Hexagonal TbMn6Pb6 from first principles

The starting structure is that of DyCo6Ge6 (P6/mmm), with Dy replaced by Tb, Co replaced by Mn, and Ge replaced by Pb.

Method
VASP relaxed the atoms and the lattice in PBE, with PBE PAW potentials (Mn_pv, Tb_3, Pb_d), a 520 eV cutoff, Gaussian smearing of 0.1 eV and 6×6×3 k-points along the computed cell's own vectors. The spins are collinear and spin–orbit coupling is left out, so no moment has an orbital part. An atom's moment is the part within a sphere round it, so the atoms' moments needn't add up to the cell's. In a test, such moments on V to Ni lay typically 0.2 to 0.4 μB from measured ordered moments. In a test, a search of spin orders like the one below ended with antiparallel spins for three in four known antiferromagnets, and with parallel ones for seven in eight ferromagnets.

Computing times, on virtual CPUs of a shared Intel Xeon server
Method | k-points | Work | Runs | Total CPU time
PBE (VASP) | 6×6×3 | 1 cell of 13 atoms, relaxed | 7 | 4.2 h
A total includes any relaxation, mostly from another method's geometry, and further runs for band edges, spin states, other properties or references, whose cells and meshes can differ.

The 4f electrons of Tb are frozen in the core, as in Tb³⁺, so no computed moment includes theirs. By Hund's rules the free ion has 9 μB, from spin and orbit together, and a crystal's field can lower that. The PBE formation energy is against the pure elements, each relaxed by the same method, and has no fitted corrections. In a test on known compounds, such values lay typically 0.05 eV per atom from measured enthalpies, and over 0.18 in one case of ten.

Results
Net spin moment of the 13-atom cell, without the 4f electrons of Tb: PBE gives 19.04 μB
Formation energy: PBE gives 0.231 eV/atom
Volume: PBE gives 20.97 Å³ per atom

In PBE the state given has antiparallel spins that don't cancel, and no gap or one of under 0.1 eV. Its spins started with sizes of 4 μB on Mn. The crystal was first relaxed from a start with parallel spins, and two other patterns of signs were then tried at that geometry. The first state is the one given. The nearest other had antiparallel spins that cancel, and lay 1 meV per atom of Mn above it. So small a difference leaves the true order open. The relaxation kept the symmetry of the atoms and their starting spins. Any distortions of under 0.02 Å were then averaged out.

As the formation energy is positive, the crystal is unstable against its elements in this method.

Structure
The crystal is hexagonal (P6/mmm). Its 13-atom cell in fractional coordinates:
a, b, c = 5.734, 5.734, 9.575 Å; α, β, γ = 90°, 90°, 120°
Mn 0.5 0.5 0.7564
Mn 0.5 0 0.7564
Mn 0 0.5 0.7564
Mn 0.5 0.5 0.2436
Mn 0.5 0 0.2436
Mn 0 0.5 0.2436
Tb 0 0 0
Pb 0.6667 0.3333 0
Pb 0.3333 0.6667 0
Pb 0.6667 0.3333 0.5
Pb 0.3333 0.6667 0.5
Pb 0 0 0.6715
Pb 0 0 0.3285

Spin moments in μB, without the 4f electrons of Tb, in the same order of atoms:
PBE: 3.32 3.32 3.32 3.32 3.32 3.32 −0.38 −0.12 −0.12 −0.09 −0.09 −0.11 −0.11